Relaxed structures: In2O3

Shear strain was applied to In2O3 between [001] and [010]. The strain is the decrease of the right angle between them, in hundredths of a radian. Only the atoms relaxed in the strained cells.

In2O3 (Pbcn), relaxed in LDA (SIESTA):
{"group": "Pbcn", "cell": {"a": 7.928, "b": 5.508, "c": 5.588}, "sites": [["In", "8d", 0.1159, 0.2477, 0.5275], ["O", "4c", 0, 0.0409, 0.25], ["O", "8d", 0.1493, 0.3894, 0.895]]}

In2O3 (Pbcn), +1.2% shear strain between [001] and [010], relaxed in r2SCAN (VASP):
{"group": "P2_1/c", "cell": {"a": 5.622, "b": 7.991, "c": 5.527, "beta": 90.69}, "sites": [["In", "4e", 0.0288, 0.1148, 0.2483], ["In", "4e", 0.4713, 0.6146, 0.7468], ["O", "4e", 0.105, 0.6507, 0.8906], ["O", "4e", 0.25, 0.0006, 0.9572], ["O", "4e", 0.3958, 0.1509, 0.3902]]}

In2O3 (Pbcn), +1.2% shear strain between [001] and [010], relaxed in PBEsol (VASP):
{"group": "P2_1/c", "cell": {"a": 5.615, "b": 7.977, "c": 5.528, "beta": 90.69}, "sites": [["In", "4e", 0.0285, 0.115, 0.2484], ["In", "4e", 0.4715, 0.6148, 0.747], ["O", "4e", 0.1049, 0.6502, 0.8902], ["O", "4e", 0.25, 0.0007, 0.9581], ["O", "4e", 0.396, 0.1505, 0.3897]]}

In2O3 (Pbcn), +1.2% shear strain between [001] and [010], relaxed in LDA (SIESTA):
{"group": "P2_1/c", "cell": {"a": 5.588, "b": 7.928, "c": 5.508, "beta": 90.69}, "sites": [["In", "4e", 0.0275, 0.1161, 0.2484], ["In", "4e", 0.4725, 0.6157, 0.7469], ["O", "4e", 0.1056, 0.6492, 0.8897], ["O", "4e", 0.2498, 0.001, 0.959], ["O", "4e", 0.3956, 0.1494, 0.389]]}

In2O3 (Pbcn), +2.4% shear strain between [001] and [010], relaxed in r2SCAN (VASP):
{"group": "P2_1/c", "cell": {"a": 5.622, "b": 7.991, "c": 5.528, "beta": 91.38}, "sites": [["In", "4e", 0.0288, 0.115, 0.2491], ["In", "4e", 0.4713, 0.6145, 0.7461], ["O", "4e", 0.1054, 0.6505, 0.8908], ["O", "4e", 0.25, 0.0013, 0.9572], ["O", "4e", 0.3961, 0.1511, 0.39]]}

In2O3 (Pbcn), +2.4% shear strain between [001] and [010], relaxed in PBEsol (VASP):
{"group": "P2_1/c", "cell": {"a": 5.616, "b": 7.977, "c": 5.528, "beta": 91.38}, "sites": [["In", "4e", 0.0285, 0.1152, 0.2492], ["In", "4e", 0.4716, 0.6146, 0.7463], ["O", "4e", 0.1054, 0.6501, 0.8904], ["O", "4e", 0.2499, 0.0015, 0.958], ["O", "4e", 0.3964, 0.1506, 0.3895]]}

In2O3 (Pbcn), +2.4% shear strain between [001] and [010], relaxed in LDA (SIESTA):
{"group": "P2_1/c", "cell": {"a": 5.589, "b": 7.928, "c": 5.508, "beta": 91.38}, "sites": [["In", "4e", 0.0275, 0.1163, 0.2492], ["In", "4e", 0.4725, 0.6155, 0.7462], ["O", "4e", 0.1062, 0.6491, 0.89], ["O", "4e", 0.2496, 0.0019, 0.959], ["O", "4e", 0.3962, 0.1496, 0.3888]]}

In2O3 (Pbcn), +3.6% shear strain between [001] and [010], relaxed in r2SCAN (VASP):
{"group": "P2_1/c", "cell": {"a": 5.623, "b": 7.991, "c": 5.528, "beta": 92.06}, "sites": [["In", "4e", 0.0288, 0.1151, 0.2499], ["In", "4e", 0.4714, 0.6144, 0.7454], ["O", "4e", 0.1059, 0.6504, 0.8911], ["O", "4e", 0.25, 0.0019, 0.9571], ["O", "4e", 0.3965, 0.1513, 0.3899]]}

In2O3 (Pbcn), +3.6% shear strain between [001] and [010], relaxed in PBEsol (VASP):
{"group": "P2_1/c", "cell": {"a": 5.616, "b": 7.977, "c": 5.529, "beta": 92.06}, "sites": [["In", "4e", 0.0285, 0.1154, 0.25], ["In", "4e", 0.4716, 0.6145, 0.7456], ["O", "4e", 0.1059, 0.65, 0.8907], ["O", "4e", 0.2498, 0.0022, 0.9579], ["O", "4e", 0.3969, 0.1508, 0.3893]]}

In2O3 (Pbcn), +3.6% shear strain between [001] and [010], relaxed in LDA (SIESTA):
{"group": "P2_1/c", "cell": {"a": 5.589, "b": 7.928, "c": 5.509, "beta": 92.06}, "sites": [["In", "4e", 0.0275, 0.1165, 0.2499], ["In", "4e", 0.4725, 0.6154, 0.7455], ["O", "4e", 0.1069, 0.649, 0.8905], ["O", "4e", 0.2495, 0.0029, 0.9589], ["O", "4e", 0.3968, 0.1497, 0.3885]]}
